SrB2Se4 (Cccm)

This crystal was modelled from SrB2S4 (Cccm) by replacing S by Se.

r2SCAN: meta-GGA DFT (our DFT code), gave the structure
HSE06: hybrid DFT (VASP), at the r2SCAN geometry
PBEsol: plane-wave DFT (our DFT code), relaxed for itself

Computing times, on virtual CPUs of a shared AMD EPYC server
Method | k-points | One run
r2SCAN (our DFT code) | 5×5×2 | 65 s on 1 CPU
PBEsol (our DFT code) | 5×5×2 | 40 s on 1 CPU
TASK (VASP) | 5×5×2 | not given
mBJ (VASP) | 5×5×2 | not given
HSE06 (VASP) | 3×3×1 | not given
revPBE0 (our DFT code) | 4×4×2 | 88 s on 2 CPUs
One run is the wall time to compute the 14-atom cell from scratch, at fixed geometry with those k-points, plus any analysis of its bands, orbitals and charges, which differs between methods. Semilocal runs correct the energies, forces and stresses of revPBE0 (our DFT code) for a coarse k-mesh, and a single run's time leaves them out.

For the thermal conductivity, force constants were fitted to randomly displaced supercells, with k-meshes of their own, for the phonons' Boltzmann equation with three-phonon, four-phonon and isotope scattering. The crystal is perfect, ordered and at its 0 K volume, and conduction and scattering by electrons are left out. With r2SCAN or PBEsol, half of about 90 measured crystals came within a fifth and nine in ten within a factor of 2, not counting the softest and most anharmonic, for which no value is given. Heat that tunnels between modes is added, by Wigner's formula. A learned potential lacks long-range dipole forces, and is typically 10 to 25% from DFT.

{"space_group": "Cccm (No. 66)", "abc_angstrom": [5.54, 10.719, 10.751], "angles": [90, 90, 90], "sites": [["B", "8l", 0.0003, 0.7464, 0], ["Se", "8k", 0.25, 0.25, 0.3562], ["Se", "8l", 0.2451, 0.106, 0], ["Sr", "4a", 0, 0, 0.25]]}

At 0 K, r2SCAN finds no imaginary vibration at the zone centre.

Property | r2SCAN | HSE06 | PBEsol
Band gap (eV) | 1.98 | 2.59 | 1.57
Formation energy (eV/atom) | −0.823 | n/a | −0.696
Volume per atom (Å³) | 22.80 | n/a | 21.94
Mean lattice thermal conductivity at 300 K (W/(m K)) | 4.68 | n/a | 4.14

In r2SCAN the gap is nearly direct; the valence edge is mainly Se p. revPBE0 typically makes a semiconductor's gap 0.6 eV too wide. The hybrid revPBE0 in our DFT code disagrees on the band gap, giving 3.43 eV.